Relaxed structures: CuIrS2

In CuIrS2, a fraction x of the Ir atoms was replaced by Co. Every composition used one cell of 8 atoms with 2 of these sites, and the atoms and the lattice relaxed.

CuIrS2 (P21/m), relaxed in LDA+U (VASP):
{"group": "P2_1/m", "cell": {"a": 6.148, "b": 3.553, "c": 6.785, "beta": 107.47}, "sites": [["Cu", "2e", 0.174, 0.75, 0.0048], ["Ir", "2e", 0.2516, 0.25, 0.5128], ["S", "2e", 0.132, 0.75, 0.6824], ["S", "2e", 0.3474, 0.75, 0.3273]]}

CuIrS2 (P21/m), relaxed in r2SCAN+rVV10 (our DFT code):
{"group": "P2_1/m", "cell": {"a": 6.166, "b": 3.562, "c": 6.901, "beta": 107.29}, "sites": [["Cu", "2e", 0.1927, 0.75, 0.0032], ["Ir", "2e", 0.2508, 0.25, 0.5091], ["S", "2e", 0.1348, 0.75, 0.6813], ["S", "2e", 0.3495, 0.75, 0.3253]]}

CuIrS2 (P21/m), relaxed in LDA (SIESTA):
{"group": "P2_1/m", "cell": {"a": 6.116, "b": 3.517, "c": 6.803, "beta": 106.99}, "sites": [["Cu", "2e", 0.1661, 0.75, 0.0054], ["Ir", "2e", 0.2514, 0.25, 0.5139], ["S", "2e", 0.1294, 0.75, 0.683], ["S", "2e", 0.3478, 0.75, 0.327]]}

Cu2CoIrS4 (Pm), relaxed in N12 (VASP):
{"group": "Pm", "cell": {"a": 5.969, "b": 3.446, "c": 6.829, "beta": 107.11}, "sites": [["Co", "1b", 0.7509, 0.5, 0.4941], ["Cu", "1a", 0.7955, 0, 0.9987], ["Cu", "1b", 0.2012, 0.5, 0.0022], ["Ir", "1a", 0.2517, 0, 0.5073], ["S", "1a", 0.6581, 0, 0.67], ["S", "1a", 0.8539, 0, 0.3247], ["S", "1b", 0.1251, 0.5, 0.6767], ["S", "1b", 0.3636, 0.5, 0.3263]]}

Cu2CoIrS4 (Pm), relaxed in LDA+U (VASP):
{"group": "Pm", "cell": {"a": 5.926, "b": 3.425, "c": 6.763, "beta": 106.74}, "sites": [["Co", "1b", 0.7519, 0.5, 0.4911], ["Cu", "1a", 0.8196, 0, 0.9968], ["Cu", "1b", 0.1744, 0.5, 0.005], ["Ir", "1a", 0.253, 0, 0.5117], ["S", "1a", 0.6623, 0, 0.6709], ["S", "1a", 0.8554, 0, 0.3194], ["S", "1b", 0.121, 0.5, 0.682], ["S", "1b", 0.3622, 0.5, 0.3231]]}

Cu2CoIrS4 (Pm), relaxed in r2SCAN+rVV10 (our DFT code):
{"group": "Pm", "cell": {"a": 5.981, "b": 3.455, "c": 6.88, "beta": 106.89}, "sites": [["Co", "1b", 0.7516, 0.5, 0.4931], ["Cu", "1a", 0.8079, 0, 0.9977], ["Cu", "1b", 0.1886, 0.5, 0.0032], ["Ir", "1a", 0.2517, 0, 0.5091], ["S", "1a", 0.6593, 0, 0.673], ["S", "1a", 0.8548, 0, 0.3197], ["S", "1b", 0.1258, 0.5, 0.6811], ["S", "1b", 0.3603, 0.5, 0.323]]}

CuCoS2 (P21/m), relaxed in N12 (VASP):
{"group": "P2_1/m", "cell": {"a": 5.758, "b": 3.315, "c": 6.785, "beta": 106.61}, "sites": [["Co", "2e", 0.2501, 0.25, 0.5054], ["Cu", "2e", 0.2068, 0.75, 0.0011], ["S", "2e", 0.1364, 0.75, 0.6737], ["S", "2e", 0.354, 0.75, 0.3294]]}

CuCoS2 (P21/m), relaxed in LDA+U (VASP):
{"group": "P2_1/m", "cell": {"a": 5.695, "b": 3.283, "c": 6.731, "beta": 106.45}, "sites": [["Co", "2e", 0.25, 0.25, 0.5072], ["Cu", "2e", 0.1901, 0.75, 0.0025], ["S", "2e", 0.1358, 0.75, 0.6777], ["S", "2e", 0.352, 0.75, 0.3275]]}

CuCoS2 (P21/m), relaxed in r2SCAN+rVV10 (our DFT code):
{"group": "P2_1/m", "cell": {"a": 5.785, "b": 3.337, "c": 6.84, "beta": 106.44}, "sites": [["Co", "2e", 0.2497, 0.25, 0.5059], ["Cu", "2e", 0.1984, 0.75, 0.002], ["S", "2e", 0.1372, 0.75, 0.6779], ["S", "2e", 0.3525, 0.75, 0.3263]]}

CuCoS2 (P21/m), relaxed in r2SCANh (our DFT code):
{"group": "P2_1/m", "cell": {"a": 5.812, "b": 3.355, "c": 6.874, "beta": 106.39}, "sites": [["Co", "2e", 0.2499, 0.25, 0.5011], ["Cu", "2e", 0.2402, 0.75, 0.0004], ["S", "2e", 0.1407, 0.75, 0.6755], ["S", "2e", 0.3572, 0.75, 0.3253]]}
